Crystal record: Zn2Cd3HgO6 (P1)

Zn2Cd3HgO6 was built from MgCd2O3 (Cc) by replacing Mg by Zn, then replacing 25% of the Cd by Hg in an ordered pattern.

How was it computed?
The geometry is from PBEsol (our DFT code, 420 eV cutoff). Values from the hybrid HSE06 (our DFT code) and the machine-learned potential MACE-MPA-0+D3(BJ) follow a separate relaxation.

Computing times, on virtual CPUs of a shared Intel Xeon server
Method | k-points | One run
PBEsol (our DFT code) | 5×5×5 | 2.9 min on 1 CPU
r2SCAN (our DFT code) | 5×5×5 | 2.9 min on 1 CPU
HSE06 (our DFT code) | 3×3×3 | 3.5 min on 1 CPU
HSE06 (VASP) | 3×3×3 | not given
MACE-MPA-0+D3(BJ) | n/a | under 1 s on 1 CPU
One run is the wall time to compute the 12-atom cell from scratch, at fixed geometry with those k-points, plus any analysis of its bands, orbitals and charges, which differs between methods. Semilocal runs correct the energies, forces and stresses of HSE06 (our DFT code) for a coarse k-mesh, and a single run's time leaves them out.

Spin-orbit coupling is left out of the properties listed below, though the crystal holds Hg. The HSE06 k-mesh is coarse, which can put its gap about 0.1 eV off.

What does the calculation predict?
Band gap (eV): PBEsol gives 0.00, HSE06 gives 0.89
Formation energy (eV/atom): PBEsol gives −1.019, HSE06 gives −1.023, MACE-MPA-0+D3(BJ) gives −1.145
Volume per atom (Å³): PBEsol gives 14.66, HSE06 gives 14.87, MACE-MPA-0+D3(BJ) gives 15.14
Bulk modulus (GPa): PBEsol gives 114, MACE-MPA-0+D3(BJ) gives 107

It has no band gap in PBEsol.

What is known of its stability?
At 0 K, PBEsol finds no imaginary vibration at the zone centre.

Where are the atoms?
Triclinic, P1 (No. 1), with a = 5.932 Å, b = 5.976 Å, c = 6.033 Å, α = 60.4°, β = 80.8°, γ = 71.2°
O (0.651, 0.177, 0.874), (0.148, 0.039, 0.139), (0.102, 0.352, 0.531), (0.613, 0.875, 0.468), (0.615, 0.574, 0.159), (0.110, 0.735, 0.830)
Zn (0.004, 0.074, 0.844), (0.500, 0.921, 0.157)
Hg (0.506, 0.249, 0.514)
Cd (0.001, 0.759, 0.487), (0.498, 0.585, 0.828), (0.004, 0.411, 0.169)